Computed properties of Ti4ZnC2P (P-6m2)

This crystal was modelled from Nb4ZnC2P (P-6m2) by replacing Nb by Ti.

Method
The geometry is from r2SCAN (500 eV cutoff) under symmetry constraints. Values from PBEsol follow a separate relaxation.

Computing times, on virtual CPUs of a shared AMD EPYC server
Method | k-points | One run
r2SCAN | 13×13×3 | 36 s on 1 CPU
PBEsol | 13×13×3 | 26 s on 1 CPU
r2SCAN+SOC | 13×13×3 | 94 s on 1 CPU
HSE06 | 11×11×3 | 44 s on 4 CPUs
One run is the wall time to compute the 8-atom cell from scratch, at fixed geometry with those k-points, plus any analysis of its bands, orbitals and charges, which differs between methods.

The formation energy's elemental references include diamond-cubic C and orthorhombic P. The resistivity is only the part that phonons cause in a perfect, ordered crystal, by the Boltzmann equation with harmonic phonons and no thermal expansion. In tests, half of 74 compounds measured 1.1 to 2 times r2SCAN's value, or 1.2 to 2.1 times PBEsol's, in part from their defects. A quarter measured more, carbides often several times as much, and a few about a third less than was computed. With a mean free path under about 3 nm a real metal's resistivity begins to saturate. That is left out, and may be why PBEsol puts titanium's and vanadium's about 25% high. The mean over directions is the inverse of the mean conductivity, and is near a polycrystal's value.

Properties
Property | r2SCAN | PBEsol
Formation energy (eV/atom) | −0.893 | −0.839
Volume per atom (Å³) | 13.18 | 12.84
Resistivity from phonons at 300 K (mean over directions), in μΩ cm | n/a | 47.4
Bulk modulus (GPa) | n/a | 152

It has no band gap in r2SCAN, and the states at the Fermi level are mainly Ti d. It has none in HSE06 either.

Stability
At 0 K, PBEsol finds no imaginary vibration in a supercell of 400 atoms.

Structure
data_Ti4ZnC2P
_symmetry_space_group_name_H-M 'P-6m2'
_symmetry_Int_Tables_number 187
_cell_length_a 3.119
_cell_length_b 3.119
_cell_length_c 12.51
_cell_angle_alpha 90
_cell_angle_beta 90
_cell_angle_gamma 120
loop_
_atom_site_label
_atom_site_fract_x
_atom_site_fract_y
_atom_site_fract_z
C1 0.3333 0.6667 0.2662
P1 0 0 0.5
Zn1 0.6667 0.3333 0
Ti1 0.6667 0.3333 0.362
Ti2 0 0 0.1769